Crystal record: In2Cu5Ir5 (P2/c)

In2Cu5Ir5 was built from AgCu5 (P-3m1) by replacing Ag by In, then making a 2 + 2 superlattice of Cu and Ir (11-20) planes ({110} on the underlying cubic axes).

How was it computed?
We optimised the atoms and lattice with plane-wave r2SCAN in VASP, keeping the symmetry. For comparison we relaxed it with the machine-learned potential MACE-MPA-0.

Computing times, on virtual CPUs of a shared Intel Xeon server
Method | k-points | One run
r2SCAN (VASP) | 7×6×3 | not given
r2SCAN (GPAW) | 7×6×3 | 29 min on 8 CPUs
MACE-MPA-0 | n/a | under 1 s on 1 CPU
One run is the wall time to compute the 24-atom cell from scratch, at fixed geometry with those k-points, plus any analysis of its bands, orbitals and charges, which differs between methods.

A machine-learned potential finds that this structure, once disturbed, distorts and gains at least 122 meV per atom. The density of states is a broadened average over interpolated bands, and can be 20% or more from the value at the Fermi level itself.

What does the calculation predict?
Property | Method and value
Formation energy (eV/atom) | r2SCAN gives 0.230, MACE-MPA-0 gives 0.227
Volume per atom (Å³) | r2SCAN gives 14.52, MACE-MPA-0 gives 14.83
Density of states within 0.4 eV of E_F (states/eV per atom) | r2SCAN gives 0.77

It has no band gap in r2SCAN, and the states at the Fermi level are mainly Ir d.

What is known of its stability?
At 0 K, MACE-MPA-0 finds it unstable against strain. In r2SCAN it is unstable against its elements.

Where are the atoms?
data_In2Cu5Ir5
_symmetry_space_group_name_H-M 'P2/c'
_symmetry_Int_Tables_number 13
_cell_length_a 13.206
_cell_length_b 5.49
_cell_length_c 4.807
_cell_angle_alpha 90
_cell_angle_beta 90.1
_cell_angle_gamma 90
loop_
_atom_site_label
_atom_site_fract_x
_atom_site_fract_y
_atom_site_fract_z
Ir1 0 0.107 0.25
Cu1 0 0.6095 0.25
Ir2 0.1624 0.1094 0.9149
Cu2 0.1585 0.385 0.4165
Ir3 0.3263 0.116 0.5903
Cu3 0.3132 0.3877 0.0829
In1 0.5 0.1294 0.25
In2 0.5 0.6236 0.25